Relaxed structures: Cd3SSe2

In Cd3SSe2, every Cd atom was replaced by Mg or Zn. Each began in the structure of Cd3SSe2, and the atoms and the lattice relaxed within its symmetry.

Cd3SSe2 (I-4m2), relaxed in PBEsol (VASP):
{"group": "I-4m2", "cell": {"a": 4.248, "c": 17.984}, "sites": [["Cd", "2a", 0, 0, 0], ["Cd", "4e", 0, 0, 0.3278], ["S", "2d", 0, 0.5, 0.75], ["Se", "4f", 0, 0.5, 0.0861]]}

Cd3SSe2 (I-4m2), relaxed in optB88-vdW (SIESTA):
{"group": "I-4m2", "cell": {"a": 4.316, "c": 18.294}, "sites": [["Cd", "2a", 0, 0, 0], ["Cd", "4e", 0, 0, 0.3279], ["S", "2d", 0, 0.5, 0.75], ["Se", "4f", 0, 0.5, 0.0861]]}

Mg3SSe2 (I-4m2), relaxed in optB88-vdW (SIESTA):
{"group": "I-4m2", "cell": {"a": 4.185, "c": 17.676}, "sites": [["Mg", "2a", 0, 0, 0], ["Mg", "4e", 0, 0, 0.3276], ["S", "2d", 0, 0.5, 0.75], ["Se", "4f", 0, 0.5, 0.0864]]}

Zn3SSe2 (I-4m2), relaxed in optB88-vdW (SIESTA):
{"group": "I-4m2", "cell": {"a": 4.008, "c": 17.0}, "sites": [["S", "2d", 0, 0.5, 0.75], ["Se", "4f", 0, 0.5, 0.0865], ["Zn", "2a", 0, 0, 0], ["Zn", "4e", 0, 0, 0.3269]]}
